Crystal record: In4C3N (Pm-3m)

This crystal was derived from TiN (Fm-3m) by replacing 75% of the N by C in an ordered pattern, then replacing Ti by In.

How was it computed?
We optimised the atoms and lattice with plane-wave PBEsol in VASP, keeping the symmetry. For comparison we relaxed it with the machine-learned potential PET-OMat-S.

Computing times, on virtual CPUs of a shared server
Method | k-points | One run
PBEsol (VASP) | 8×8×8 | 1.7 min on 1 CPU
r2SCAN+rVV10 (VASP) | 8×8×8 | 5.8 min on 1 CPU
PET-OMat-S | n/a | under 1 s on 1 CPU
One run is the wall time to compute the 8-atom cell from scratch, at fixed geometry with those k-points, plus any analysis of its bands, orbitals and charges, which differs between methods.

The density of states is a broadened average over interpolated bands, and can be 20% or more from the value at the Fermi level itself. The formation energy's elemental references include diamond-cubic C.

Where are the atoms?
data_In4C3N
_symmetry_space_group_name_H-M 'Pm-3m'
_symmetry_Int_Tables_number 221
_cell_length_a 4.738
_cell_length_b 4.738
_cell_length_c 4.738
_cell_angle_alpha 90
_cell_angle_beta 90
_cell_angle_gamma 90
loop_
_atom_site_label
_atom_site_fract_x
_atom_site_fract_y
_atom_site_fract_z
C1 0 0.5 0.5
N1 0 0 0
In1 0 0 0.5
In2 0.5 0.5 0.5

What does the calculation predict?
Formation energy (eV/atom): PBEsol gives 1.132, PET-OMat-S gives 1.181
Volume per atom (Å³): PBEsol gives 13.29, PET-OMat-S gives 13.71
Bulk modulus (GPa): PBEsol gives 149, PET-OMat-S gives 136
Density of states at E_F (states/eV per atom): PBEsol gives 0.54
Shear modulus (GPa): PBEsol gives 67, PET-OMat-S gives 75

It has no band gap in PBEsol.

What is known of its stability?
At 0 K, PET-OMat-S finds no imaginary vibration in a supercell of 64 atoms. In PBEsol it is unstable against its elements.